Relaxed structures: TaPt2Ni

Superlattices of TaPt2Ni and TaPd2Ni were built with (001) interfaces. Each has n planes of Pt and then n of Pd, and n was varied. Each stands free: its atoms and lattice relaxed, so the two kinds of layer share one in-plane lattice. The two pure crystals are given unstrained, in the same structure.

TaPt2Ni (I4/mmm), relaxed in WC (GPAW):
{"group": "I4/mmm", "cell": {"a": 3.843, "c": 7.804}, "sites": [["Ni", "2b", 0, 0, 0.5], ["Pt", "4d", 0, 0.5, 0.25], ["Ta", "2a", 0, 0, 0]]}

TaPt2Ni (I4/mmm), relaxed in r2SCAN+rVV10 (VASP):
{"group": "I4/mmm", "cell": {"a": 3.85, "c": 7.787}, "sites": [["Ni", "2b", 0, 0, 0.5], ["Pt", "4d", 0, 0.5, 0.25], ["Ta", "2a", 0, 0, 0]]}

TaPdPtNi (P4/nmm), 1 + 1 superlattice, relaxed in PBEsol (VASP):
{"group": "P4/nmm", "origin": 2, "cell": {"a": 3.814, "c": 7.784}, "sites": [["Ni", "2c", 0.25, 0.25, 0.748], ["Pd", "2a", 0.25, 0.75, 0], ["Pt", "2b", 0.25, 0.75, 0.5], ["Ta", "2c", 0.25, 0.25, 0.249]]}

TaPdPtNi (P4/nmm), 1 + 1 superlattice, relaxed in WC (GPAW):
{"group": "P4/nmm", "origin": 2, "cell": {"a": 3.822, "c": 7.816}, "sites": [["Ni", "2c", 0.25, 0.25, 0.7483], ["Pd", "2a", 0.25, 0.75, 0], ["Pt", "2b", 0.25, 0.75, 0.5], ["Ta", "2c", 0.25, 0.25, 0.2489]]}

TaPdPtNi (P4/nmm), 1 + 1 superlattice, relaxed in BEEF-vdW (VASP):
{"group": "P4/nmm", "origin": 2, "cell": {"a": 3.876, "c": 7.914}, "sites": [["Ni", "2c", 0.25, 0.25, 0.748], ["Pd", "2a", 0.25, 0.75, 0], ["Pt", "2b", 0.25, 0.75, 0.5], ["Ta", "2c", 0.25, 0.25, 0.2502]]}

TaPdPtNi (P4/nmm), 1 + 1 superlattice, relaxed in r2SCAN+rVV10 (VASP):
{"group": "P4/nmm", "origin": 2, "cell": {"a": 3.828, "c": 7.805}, "sites": [["Ni", "2c", 0.25, 0.25, 0.7476], ["Pd", "2a", 0.25, 0.75, 0], ["Pt", "2b", 0.25, 0.75, 0.5], ["Ta", "2c", 0.25, 0.25, 0.2492]]}

TaPdPtNi (P4/mmm), 2 + 2 superlattice, relaxed in PBEsol (VASP):
{"group": "P4/mmm", "cell": {"a": 3.81, "c": 15.589}, "sites": [["Ni", "1a", 0, 0, 0], ["Ni", "1b", 0, 0, 0.5], ["Ni", "2h", 0.5, 0.5, 0.2501], ["Pd", "4i", 0, 0.5, 0.1243], ["Pt", "4i", 0, 0.5, 0.3743], ["Ta", "1c", 0.5, 0.5, 0], ["Ta", "1d", 0.5, 0.5, 0.5], ["Ta", "2g", 0, 0, 0.2492]]}

TaPd2Ni (I4/mmm), relaxed in BEEF-vdW (VASP):
{"group": "I4/mmm", "cell": {"a": 3.842, "c": 7.996}, "sites": [["Ni", "2b", 0, 0, 0.5], ["Pd", "4d", 0, 0.5, 0.25], ["Ta", "2a", 0, 0, 0]]}

TaPd2Ni (I4/mmm), relaxed in r2SCAN+rVV10 (VASP):
{"group": "I4/mmm", "cell": {"a": 3.79, "c": 7.877}, "sites": [["Ni", "2b", 0, 0, 0.5], ["Pd", "4d", 0, 0.5, 0.25], ["Ta", "2a", 0, 0, 0]]}
